Relaxed structures: HgZn3SeTe3

One point defect at a time was put into HgZn3SeTe3: Zn vacancy (next to 1 Se and 3 Te); Zn vacancy (next to 2 Se and 2 Te); Te vacancy (next to 1 Hg and 3 Zn). The perfect cell has 32 atoms. Its lattice was held, and the atoms relaxed.

A neutral Zn vacancy (next to 1 Se and 3 Te) in HgZn3SeTe3 (Amm2), 32-atom cell, relaxed in r2SCAN:
31
Lattice="0 -8.6696 0 8.6567 -4.3348 6.1258 -8.6567 4.3348 6.1258" pbc="T T T"
Zn 2.056 -8.738 3.182
Hg -2.02 -4.348 3.157
Hg 2.02 -4.348 3.157
Zn -2.056 -0.068 3.182
Se 0 -0.092 4.544
Se 4.28 -8.657 4.594
Se -4.28 0.013 4.594
Te -4.351 -4.317 4.731
Te 4.351 -4.317 4.731
Te 0 -4.566 5.023
Zn 0 -2.088 5.943
Zn 4.32 -10.685 6.089
Zn 4.273 -6.624 6.107
Zn -4.32 -2.016 6.089
Zn -4.273 2.045 6.107
Te -2.059 -6.286 7.503
Te 2.059 -6.286 7.503
Te 6.497 -10.936 7.614
Te 6.49 -6.479 7.583
Te -6.497 -2.266 7.614
Te -2.148 -2.219 7.591
Te 2.148 -2.219 7.591
Te -6.49 2.191 7.583
Hg 2.145 -8.526 9.065
Hg -2.145 0.143 9.065
Zn -2.249 -4.343 9.294
Zn 2.249 -4.343 9.294
Se 0 -4.345 10.685
Te 0 -0.001 10.867
Zn 0 -6.357 12.205
Zn 0 -2.34 12.169

A neutral Zn vacancy (next to 1 Se and 3 Te) in HgZn3SeTe3 (Amm2), 32-atom cell, relaxed in PBEsol:
31
Lattice="0 -8.6022 0 8.5923 -4.3011 6.0758 -8.5923 4.3011 6.0758" pbc="T T T"
Hg -2.004 -4.321 3.141
Hg 2.004 -4.321 3.141
Zn 2.042 -8.671 3.161
Zn -2.042 -0.068 3.161
Se 4.25 -8.587 4.548
Se 0 -0.062 4.529
Se -4.25 0.015 4.548
Te -4.323 -4.283 4.694
Te 4.323 -4.283 4.694
Te 0 -4.564 5.009
Zn 0 -2.08 5.882
Zn 4.289 -10.597 6.038
Zn -4.289 -1.995 6.038
Zn 4.233 -6.574 6.064
Zn -4.233 2.028 6.064
Te -2.004 -6.233 7.417
Te 2.004 -6.233 7.417
Te 6.439 -6.431 7.529
Te -2.127 -2.202 7.524
Te 2.127 -2.202 7.524
Te -6.439 2.171 7.529
Te 6.449 -10.853 7.554
Te -6.449 -2.251 7.554
Hg 2.131 -8.457 8.987
Hg -2.131 0.145 8.987
Zn -2.224 -4.312 9.212
Zn 2.224 -4.312 9.212
Se 0 -4.308 10.591
Te 0 -8.599 10.777
Zn 0 -6.302 12.106
Zn 0 -2.317 12.074

A neutral Zn vacancy (next to 2 Se and 2 Te) in HgZn3SeTe3 (Amm2), 32-atom cell, relaxed in r2SCAN:
{"group": "Imm2", "cell": {"a": 8.67, "b": 17.313, "c": 12.252}, "sites": [["Hg", "2a", 0, 0, 0.7473], ["Hg", "2b", 0, 0.5, 0.7358], ["Hg", "4d", 0, 0.2539, 0.7444], ["Se", "4d", 0, 0.1316, 0.379], ["Se", "4d", 0, 0.3774, 0.3729], ["Te", "4c", 0.2256, 0, 0.12], ["Te", "4c", 0.2397, 0.5, 0.1161], ["Te", "4d", 0, 0.1269, 0.8858], ["Te", "4d", 0, 0.3777, 0.8891], ["Te", "8e", 0.2337, 0.2472, 0.1209], ["Zn", "2b", 0, 0.5, 0.2566], ["Zn", "4d", 0, 0.2495, 0.2698], ["Zn", "8e", 0.2273, 0.1294, 0.4954], ["Zn", "8e", 0.2323, 0.3795, 0.4955]]}

A neutral Zn vacancy (next to 2 Se and 2 Te) in HgZn3SeTe3 (Amm2), 32-atom cell, relaxed in PBEsol:
{"group": "Imm2", "cell": {"a": 8.602, "b": 17.185, "c": 12.152}, "sites": [["Hg", "2a", 0, 0, 0.2652], ["Hg", "2b", 0, 0.5, 0.2524], ["Hg", "4d", 0, 0.2462, 0.2551], ["Se", "4d", 0, 0.1224, 0.6267], ["Se", "4d", 0, 0.3699, 0.6238], ["Te", "4c", 0.2218, 0.5, 0.8778], ["Te", "4c", 0.2395, 0, 0.8845], ["Te", "4d", 0, 0.1219, 0.1109], ["Te", "4d", 0, 0.3731, 0.1136], ["Te", "8e", 0.2334, 0.2527, 0.8794], ["Zn", "2a", 0, 0, 0.7435], ["Zn", "4d", 0, 0.2501, 0.7301], ["Zn", "8e", 0.2266, 0.3706, 0.5052], ["Zn", "8e", 0.2323, 0.12, 0.5036]]}

A neutral Te vacancy (next to 1 Hg and 3 Zn) in HgZn3SeTe3 (Amm2), 32-atom cell, relaxed in r2SCAN:
31
Lattice="0 -8.6696 0 8.6567 -4.3348 6.1258 -8.6567 4.3348 6.1258" pbc="T T T"
Te -2.108 -6.633 1.507
Te -2.118 -2.202 1.543
Hg 2.164 -4.374 3.004
Zn -2.236 -0.053 3.145
Zn 2.164 -8.728 3.229
Hg -2.167 -4.466 3.317
Te -4.635 -4.296 4.48
Se 4.349 -8.845 4.622
Se -0.02 -0.175 4.622
Se -4.325 0.013 4.674
Te 0.103 -4.481 4.909
Te 4.225 -4.481 4.909
Zn -0.195 -6.829 6.015
Zn 4.523 -6.829 6.015
Zn -4.325 -6.431 6.016
Zn -4.349 -2.222 6.04
Zn 0.032 -2.18 6.258
Zn 4.296 -2.18 6.258
Te -6.493 -2.34 7.631
Te -2.22 -2.298 7.633
Te -6.493 2.249 7.61
Hg 2.164 -7.337 7.689
Te -2.211 -6.537 7.668
Te 2.164 -2.049 7.779
Zn -2.092 -4.388 9.271
Hg -2.162 -0.131 9.443
Zn 2.164 -3.812 9.688
Te 0.307 -8.631 10.606
Se -0.003 -4.321 10.8
Zn -0.004 -2.096 12.142
Zn 0.021 -6.557 12.165

A neutral Te vacancy (next to 1 Hg and 3 Zn) in HgZn3SeTe3 (Amm2), 32-atom cell, relaxed in PBEsol:
31
Lattice="0 -8.6022 0 8.5923 -4.3011 6.0758 -8.5923 4.3011 6.0758" pbc="T T T"
Te -2.085 -6.58 1.485
Te -2.101 -2.172 1.52
Hg 2.148 -4.329 2.994
Zn -2.193 -0.046 3.129
Zn 2.148 -8.66 3.204
Hg -2.14 -4.418 3.266
Te -4.627 -4.241 4.39
Se 4.306 -8.774 4.59
Se -0.01 -0.172 4.59
Se -4.282 0.021 4.633
Te 0.098 -4.459 4.876
Te 4.198 -4.459 4.876
Zn -4.295 -6.373 5.941
Zn -4.325 -2.193 5.975
Zn -0.089 -6.791 6.05
Zn 4.385 -6.791 6.05
Zn 0.029 -2.166 6.189
Zn 4.267 -2.166 6.189
Te -6.444 2.238 7.532
Te -2.195 -6.473 7.596
Te -6.444 -2.314 7.564
Te -2.211 -2.278 7.56
Hg 2.148 -7.433 7.729
Te 2.148 -2.018 7.715
Zn -2.103 -4.347 9.204
Hg -2.156 -0.117 9.342
Zn 2.148 -3.777 9.619
Te 0.331 -8.543 10.466
Se -0.014 -4.28 10.709
Zn -0.001 -2.072 12.016
Zn 0.029 -6.494 12.051

A neutral Te vacancy (next to 1 Hg and 3 Zn) in HgZn3SeTe3 (Amm2), 32-atom cell, relaxed in r2SCAN+D3(BJ)-ATM:
31
Lattice="0 -8.628 0 8.6205 -4.314 6.0974 -8.6205 4.314 6.0974" pbc="T T T"
Te -2.094 -6.602 1.496
Te -2.102 -2.192 1.531
Hg 2.155 -4.344 2.983
Zn -2.214 -0.055 3.133
Zn 2.155 -8.685 3.218
Hg -2.141 -4.446 3.306
Te -4.621 -4.265 4.436
Se 4.326 -8.802 4.603
Se -0.015 -0.174 4.603
Se -4.304 0.011 4.643
Te 0.113 -4.465 4.898
Te 4.197 -4.465 4.898
Zn -0.159 -6.804 6.022
Zn 4.47 -6.804 6.022
Zn -4.307 -6.398 5.97
Zn -4.333 -2.205 6.004
Zn 0.031 -2.167 6.226
Zn 4.279 -2.167 6.226
Te -2.208 -6.506 7.629
Te -6.465 -2.328 7.592
Te -2.216 -2.288 7.594
Te -6.465 2.247 7.562
Hg 2.155 -7.314 7.713
Te 2.155 -2.034 7.745
Zn -2.097 -4.369 9.23
Hg -2.169 -0.132 9.403
Zn 2.155 -3.809 9.63
Te 0.31 -8.579 10.533
Se -0.006 -4.303 10.741
Zn 0.022 -6.519 12.101
Zn -0.003 -2.084 12.068
